Relaxed structures: YSc2Cu

The outermost plane of Sc on both faces of a (110) film of YSc2Cu was replaced by Li or Hf. The film has 16 atoms in its cell. They relaxed, at the in-plane lattice that an earlier step gave it.

A (110) film of YSc2Cu, about 8 Å thick (on the ordered crystal's own axes), relaxed in PBEsol:
16
Lattice="7.113 0 0 0 5.893 0 0 0 20.1823" pbc="T T F"
Sc 3.789 5.088 6.535
Sc 6.88 5.088 6.535
Cu 1.778 3.778 7.432
Y 5.335 2.301 7.623
Y 1.778 1.129 8.204
Cu 5.335 5.632 8.701
Sc 0.223 4.19 9.512
Sc 3.334 4.19 9.512
Sc 3.78 1.213 10.67
Sc 6.89 1.213 10.67
Cu 1.778 5.664 11.481
Y 5.335 4.275 11.979
Y 1.778 3.103 12.559
Cu 5.335 1.626 12.75
Sc 0.233 0.315 13.648
Sc 3.324 0.315 13.648

A (110) film of YSc2Cu, about 8 Å thick (on the ordered crystal's own axes), with Li for the outermost Sc, relaxed in PBEsol:
16
Lattice="7.113 0 0 0 5.893 0 0 0 20.1141" pbc="T T F"
Li 3.859 5.154 6.583
Li 6.811 5.154 6.583
Cu 1.778 3.903 7.334
Y 5.335 2.33 7.888
Y 1.778 1.206 8.232
Cu 5.335 5.655 8.74
Sc 0.262 4.225 9.423
Sc 3.294 4.225 9.423
Sc 3.819 1.178 10.691
Sc 6.851 1.178 10.691
Cu 1.778 5.641 11.374
Y 5.335 4.198 11.882
Y 1.778 3.073 12.226
Cu 5.335 1.5 12.78
Li 0.302 0.25 13.531
Li 3.254 0.25 13.531

A (110) film of YSc2Cu, about 8 Å thick (on the ordered crystal's own axes), with Hf for the outermost Sc, spin-polarized, relaxed in PBEsol:
16
Lattice="7.113 0 0 0 5.893 0 0 0 20.1141" pbc="T T F"
Hf 3.93 5.265 6.628
Hf 6.739 5.265 6.628
Cu 1.778 3.964 7.305
Y 5.335 2.35 7.404
Y 1.778 1.151 8.121
Cu 5.335 5.702 8.837
Sc 0.214 4.191 9.465
Sc 3.343 4.191 9.465
Sc 3.77 1.212 10.649
Sc 6.899 1.212 10.649
Cu 1.778 5.595 11.277
Y 5.335 4.252 11.993
Y 1.778 3.054 12.71
Cu 5.335 1.439 12.809
Hf 0.374 0.139 13.486
Hf 3.183 0.139 13.486
